SrTa2V2O11 (R-3m)

The starting structure is that of BaNb2V2O11 (R-3m), with Ba replaced by Sr, and Nb replaced by Ta.

VASP relaxed the atoms and the lattice in PBE+U, with PBE PAW potentials (O, V_pv, Sr_sv, Ta_pv), a 520 eV cutoff, Gaussian smearing of 0.05 eV, U = 3.25 eV on V d and 5×5×5 k-points along the computed cell's own vectors. r2SCAN was run once at that geometry, with no U, from the same starting spins. The spins are collinear and spin–orbit coupling is left out, so no moment has an orbital part. An atom's moment is the part within a sphere round it, so the atoms' moments needn't add up to the cell's.

Computing times, on virtual CPUs of a shared Intel Xeon server
Method | k-points | Work | Runs | Total CPU time
PBE+U (VASP) | 5×5×5 | 1 cell of 16 atoms, relaxed | 3 | 38 min
r2SCAN (VASP) | 5×5×5 | 1 cell of 16 atoms, fixed geometry | 1 | 36 min
A total includes any relaxation, mostly from another method's geometry, and further runs for band edges, spin states, other properties or references, whose cells and meshes can differ.

A machine-learned potential finds that the relaxed structure, once disturbed, distorts and gains about 7 meV per atom or more. The PBE+U formation energy is against the pure elements, each relaxed by the same method but with no U on V. It includes the fitted corrections of Wang et al. (2021) that the Materials Project uses: −0.687 eV for each O and −1.700 eV for each V. In a test on known compounds, such values lay typically 0.05 eV per atom from measured enthalpies, and over 0.18 in one case of ten. It doesn't show whether the crystal is stable against other compounds.

Property | Method and value
Net spin moment of the 16-atom cell | PBE+U gives 0.00 μB, r2SCAN gives 0.00 μB
Formation energy | PBE+U gives −3.010 eV/atom
Volume | PBE+U gives 15.57 Å³ per atom

In PBE+U the state given has no atom with a moment of 0.1 μB or more, and a gap at the computed k-points. Its spins started with sizes of 3 μB on V. The crystal was first relaxed from a start with parallel spins, and one other pattern of signs was then tried at that geometry. That ended with much the same moments as the first. An order that wasn't tried may lie lower. The relaxation kept the symmetry of the atoms and their starting spins. Any distortions of under 0.02 Å were then averaged out.

The crystal is trigonal, R-3m (No. 166, hexagonal axes), with a = 5.622 Å, c = 27.304 Å. These and the sites are of the conventional cell, and the computed one has 16 atoms.

Element | Site | Position | Spin moment in PBE+U (μB) | Spin moment in r2SCAN (μB)
O | 9d | 0, 1/2, 1/2 | 0.00 | 0.00
O | 18h | 0.1593, 0.3187, 0.0793 | 0.00 | 0.00
O | 6c | 0, 0, 0.3329 | 0.00 | 0.00
V | 6c | 0, 0, 0.3939 | 0.00 | 0.00
Sr | 3a | 0, 0, 0 | 0.00 | 0.00
Ta | 6c | 0, 0, 0.1293 | 0.00 | 0.00